Relaxed structures: CuHg2InSe4

Biaxial strain was applied to CuHg2InSe4 in the (001) plane. Positive strain is tensile. The atoms and the rest of the lattice relaxed, so that the only stress is the imposed one.

CuHg2InSe4 (I-4), relaxed in BEEF-vdW (VASP):
{"group": "I-4", "cell": {"a": 6.162, "c": 12.163}, "sites": [["Cu", "2a", 0, 0, 0], ["Hg", "2b", 0, 0, 0.5], ["Hg", "2d", 0, 0.5, 0.75], ["In", "2c", 0, 0.5, 0.25], ["Se", "8g", 0.2233, 0.236, 0.1179]]}

CuHg2InSe4 (I-4), relaxed in HISS (our DFT code):
{"group": "I-4", "cell": {"a": 5.976, "c": 11.879}, "sites": [["Cu", "2a", 0, 0, 0], ["Hg", "2b", 0, 0, 0.5], ["Hg", "2d", 0, 0.5, 0.75], ["In", "2c", 0, 0.5, 0.25], ["Se", "8g", 0.2299, 0.2402, 0.1199]]}

CuHg2InSe4 (I-4), relaxed in vdW-DF-C09 (SIESTA):
{"group": "I-4", "cell": {"a": 6.018, "c": 11.952}, "sites": [["Cu", "2a", 0, 0, 0], ["Hg", "2b", 0, 0, 0.5], ["Hg", "2d", 0, 0.5, 0.75], ["In", "2c", 0, 0.5, 0.25], ["Se", "8g", 0.2281, 0.2345, 0.1172]]}

CuHg2InSe4 (I-4), -0.5% biaxial strain in the (001) plane, relaxed in r2SCAN (our DFT code):
{"group": "I-4", "cell": {"a": 5.989, "c": 11.983}, "sites": [["Cu", "2a", 0, 0, 0], ["Hg", "2b", 0, 0, 0.5], ["Hg", "2d", 0, 0.5, 0.75], ["In", "2c", 0, 0.5, 0.25], ["Se", "8g", 0.2251, 0.2351, 0.1177]]}

CuHg2InSe4 (I-4), -0.5% biaxial strain in the (001) plane, relaxed in PBEsol (our DFT code):
{"group": "I-4", "cell": {"a": 5.939, "c": 11.914}, "sites": [["Cu", "2a", 0, 0, 0], ["Hg", "2b", 0, 0, 0.5], ["Hg", "2d", 0, 0.5, 0.75], ["In", "2c", 0, 0.5, 0.25], ["Se", "8g", 0.2262, 0.2331, 0.1168]]}

CuHg2InSe4 (I-4), -0.5% biaxial strain in the (001) plane, relaxed in HSE06 (our DFT code):
{"group": "I-4", "cell": {"a": 5.984, "c": 12.023}, "sites": [["Cu", "2a", 0, 0, 0], ["Hg", "2b", 0, 0, 0.5], ["Hg", "2d", 0, 0.5, 0.75], ["In", "2c", 0, 0.5, 0.25], ["Se", "8g", 0.2288, 0.2387, 0.1193]]}

CuHg2InSe4 (I-4), -0.5% biaxial strain in the (001) plane, relaxed in HISS (our DFT code):
{"group": "I-4", "cell": {"a": 5.945, "c": 11.96}, "sites": [["Cu", "2a", 0, 0, 0], ["Hg", "2b", 0, 0, 0.5], ["Hg", "2d", 0, 0.5, 0.75], ["In", "2c", 0, 0.5, 0.25], ["Se", "8g", 0.2298, 0.24, 0.1199]]}

CuHg2InSe4 (I-4), +0.5% biaxial strain in the (001) plane, relaxed in r2SCAN (our DFT code):
{"group": "I-4", "cell": {"a": 6.05, "c": 11.811}, "sites": [["Cu", "2a", 0, 0, 0], ["Hg", "2b", 0, 0, 0.5], ["Hg", "2d", 0, 0.5, 0.75], ["In", "2c", 0, 0.5, 0.25], ["Se", "8g", 0.2252, 0.2354, 0.1175]]}

CuHg2InSe4 (I-4), +0.5% biaxial strain in the (001) plane, relaxed in PBEsol (our DFT code):
{"group": "I-4", "cell": {"a": 5.999, "c": 11.743}, "sites": [["Cu", "2a", 0, 0, 0], ["Hg", "2b", 0, 0, 0.5], ["Hg", "2d", 0, 0.5, 0.75], ["In", "2c", 0, 0.5, 0.25], ["Se", "8g", 0.2263, 0.2335, 0.1166]]}

CuHg2InSe4 (I-4), +0.5% biaxial strain in the (001) plane, relaxed in HSE06 (our DFT code):
{"group": "I-4", "cell": {"a": 6.044, "c": 11.876}, "sites": [["Cu", "2a", 0, 0, 0], ["Hg", "2b", 0, 0, 0.5], ["Hg", "2d", 0, 0.5, 0.75], ["In", "2c", 0, 0.5, 0.25], ["Se", "8g", 0.2288, 0.2391, 0.1192]]}

CuHg2InSe4 (I-4), +0.5% biaxial strain in the (001) plane, relaxed in HISS (our DFT code):
{"group": "I-4", "cell": {"a": 6.004, "c": 11.81}, "sites": [["Cu", "2a", 0, 0, 0], ["Hg", "2b", 0, 0, 0.5], ["Hg", "2d", 0, 0.5, 0.75], ["In", "2c", 0, 0.5, 0.25], ["Se", "8g", 0.2299, 0.2405, 0.1198]]}

CuHg2InSe4 (I-4), +1% biaxial strain in the (001) plane, relaxed in r2SCAN (our DFT code):
{"group": "I-4", "cell": {"a": 6.08, "c": 11.725}, "sites": [["Cu", "2a", 0, 0, 0], ["Hg", "2b", 0, 0, 0.5], ["Hg", "2d", 0, 0.5, 0.75], ["In", "2c", 0, 0.5, 0.25], ["Se", "8g", 0.2252, 0.2356, 0.1174]]}

CuHg2InSe4 (I-4), +1% biaxial strain in the (001) plane, relaxed in PBEsol (our DFT code):
{"group": "I-4", "cell": {"a": 6.029, "c": 11.657}, "sites": [["Cu", "2a", 0, 0, 0], ["Hg", "2b", 0, 0, 0.5], ["Hg", "2d", 0, 0.5, 0.75], ["In", "2c", 0, 0.5, 0.25], ["Se", "8g", 0.2263, 0.2337, 0.1165]]}

CuHg2InSe4 (I-4), +1% biaxial strain in the (001) plane, relaxed in BEEF-vdW (VASP):
{"group": "I-4", "cell": {"a": 6.224, "c": 11.993}, "sites": [["Cu", "2a", 0, 0, 0], ["Hg", "2b", 0, 0, 0.5], ["Hg", "2d", 0, 0.5, 0.75], ["In", "2c", 0, 0.5, 0.25], ["Se", "8g", 0.2232, 0.2363, 0.1177]]}

CuHg2InSe4 (I-4), +1% biaxial strain in the (001) plane, relaxed in HSE06 (our DFT code):
{"group": "I-4", "cell": {"a": 6.074, "c": 11.802}, "sites": [["Cu", "2a", 0, 0, 0], ["Hg", "2b", 0, 0, 0.5], ["Hg", "2d", 0, 0.5, 0.75], ["In", "2c", 0, 0.5, 0.25], ["Se", "8g", 0.2289, 0.2393, 0.1191]]}

CuHg2InSe4 (I-4), +1% biaxial strain in the (001) plane, relaxed in HISS (our DFT code):
{"group": "I-4", "cell": {"a": 6.034, "c": 11.736}, "sites": [["Cu", "2a", 0, 0, 0], ["Hg", "2b", 0, 0, 0.5], ["Hg", "2d", 0, 0.5, 0.75], ["In", "2c", 0, 0.5, 0.25], ["Se", "8g", 0.23, 0.2407, 0.1198]]}

CuHg2InSe4 (I-4), +1% biaxial strain in the (001) plane, relaxed in vdW-DF-C09 (SIESTA):
{"group": "I-4", "cell": {"a": 6.079, "c": 11.755}, "sites": [["Cu", "2a", 0, 0, 0], ["Hg", "2b", 0, 0, 0.5], ["Hg", "2d", 0, 0.5, 0.75], ["In", "2c", 0, 0.5, 0.25], ["Se", "8g", 0.2283, 0.2349, 0.1169]]}

CuHg2InSe4 (I-4), +1% biaxial strain in the (001) plane, other dimensions held, relaxed in r2SCAN (our DFT code):
{"group": "I-4", "cell": {"a": 6.08, "c": 11.898}, "sites": [["Cu", "2a", 0, 0, 0], ["Hg", "2b", 0, 0, 0.5], ["Hg", "2d", 0, 0.5, 0.75], ["In", "2c", 0, 0.5, 0.25], ["Se", "8g", 0.225, 0.2357, 0.1176]]}

CuHg2InSe4 (I-4), +1% biaxial strain in the (001) plane, other dimensions held, relaxed in PBEsol (our DFT code):
{"group": "I-4", "cell": {"a": 6.029, "c": 11.829}, "sites": [["Cu", "2a", 0, 0, 0], ["Hg", "2b", 0, 0, 0.5], ["Hg", "2d", 0, 0.5, 0.75], ["In", "2c", 0, 0.5, 0.25], ["Se", "8g", 0.2261, 0.2336, 0.1167]]}

CuHg2InSe4 (I-4), +1% biaxial strain in the (001) plane, other dimensions held, relaxed in HSE06 (our DFT code):
{"group": "I-4", "cell": {"a": 6.074, "c": 11.949}, "sites": [["Cu", "2a", 0, 0, 0], ["Hg", "2b", 0, 0, 0.5], ["Hg", "2d", 0, 0.5, 0.75], ["In", "2c", 0, 0.5, 0.25], ["Se", "8g", 0.229, 0.2396, 0.1194]]}

CuHg2InSe4 (I-4), +1% biaxial strain in the (001) plane, other dimensions held, relaxed in HISS (our DFT code):
{"group": "I-4", "cell": {"a": 6.034, "c": 11.886}, "sites": [["Cu", "2a", 0, 0, 0], ["Hg", "2b", 0, 0, 0.5], ["Hg", "2d", 0, 0.5, 0.75], ["In", "2c", 0, 0.5, 0.25], ["Se", "8g", 0.2302, 0.241, 0.1201]]}
